Relaxed structures: SrCu2S2

In SrCu2S2, one S atom in 10 was replaced by N, P or As. All runs used one cell of 25 atoms, in which the atoms and the lattice relaxed.

N substituting for S in SrCu2S2 (I4/mmm), 1 in 10, spin-polarized, relaxed in PBEsol:
{"group": "I4", "cell": {"a": 8.349, "c": 12.03}, "sites": [["Cu", "4b", 0, 0.5, 0.155], ["Cu", "8c", 0.0895, 0.809, 0.1271], ["Cu", "8c", 0.1041, 0.8008, 0.6577], ["N", "2a", 0, 0, 0.0471], ["S", "2a", 0, 0, 0.7765], ["S", "8c", 0.0966, 0.2972, 0.5356], ["S", "8c", 0.0973, 0.296, 0.2685], ["Sr", "2a", 0, 0, 0.3952], ["Sr", "8c", 0.0986, 0.297, 0.904]]}

P substituting for S in SrCu2S2 (I4/mmm), 1 in 10, relaxed in PBEsol:
{"group": "I4", "cell": {"a": 8.411, "c": 12.18}, "sites": [["Cu", "4b", 0, 0.5, 0.3527], ["Cu", "8c", 0.0977, 0.8022, 0.3428], ["Cu", "8c", 0.1033, 0.801, 0.8528], ["P", "2a", 0, 0, 0.2315], ["S", "2a", 0, 0, 0.9667], ["S", "8c", 0.0943, 0.2986, 0.7343], ["S", "8c", 0.1006, 0.2995, 0.468], ["Sr", "2a", 0, 0, 0.5964], ["Sr", "8c", 0.1007, 0.2997, 0.1021]]}

P substituting for S in SrCu2S2 (I4/mmm), 1 in 10, relaxed in r2SCAN:
{"group": "I4", "cell": {"a": 8.487, "c": 12.438}, "sites": [["Cu", "4b", 0, 0.5, 0.1535], ["Cu", "8c", 0.096, 0.8034, 0.1416], ["Cu", "8c", 0.1038, 0.8007, 0.653], ["P", "2a", 0, 0, 0.0325], ["S", "2a", 0, 0, 0.7647], ["S", "8c", 0.0942, 0.2988, 0.5357], ["S", "8c", 0.1008, 0.2995, 0.2674], ["Sr", "2a", 0, 0, 0.397], ["Sr", "8c", 0.1003, 0.2995, 0.902]]}

As substituting for S in SrCu2S2 (I4/mmm), 1 in 10, relaxed in PBEsol:
{"group": "I4", "cell": {"a": 8.437, "c": 12.213}, "sites": [["As", "2a", 0, 0, 0.0268], ["Cu", "4b", 0, 0.5, 0.1515], ["Cu", "8c", 0.0994, 0.7987, 0.1482], ["Cu", "8c", 0.1025, 0.8012, 0.6515], ["S", "2a", 0, 0, 0.765], ["S", "8c", 0.0945, 0.2989, 0.5341], ["S", "8c", 0.1014, 0.3007, 0.2678], ["Sr", "2a", 0, 0, 0.3976], ["Sr", "8c", 0.1024, 0.3025, 0.9002]]}

As substituting for S in SrCu2S2 (I4/mmm), 1 in 10, relaxed in r2SCAN:
{"group": "I4", "cell": {"a": 8.51, "c": 12.478}, "sites": [["As", "2a", 0, 0, 0.028], ["Cu", "4b", 0, 0.5, 0.1522], ["Cu", "8c", 0.0979, 0.8001, 0.1472], ["Cu", "8c", 0.1031, 0.801, 0.6516], ["S", "2a", 0, 0, 0.7627], ["S", "8c", 0.0942, 0.2992, 0.5354], ["S", "8c", 0.1015, 0.3005, 0.2672], ["Sr", "2a", 0, 0, 0.3985], ["Sr", "8c", 0.1018, 0.302, 0.9002]]}
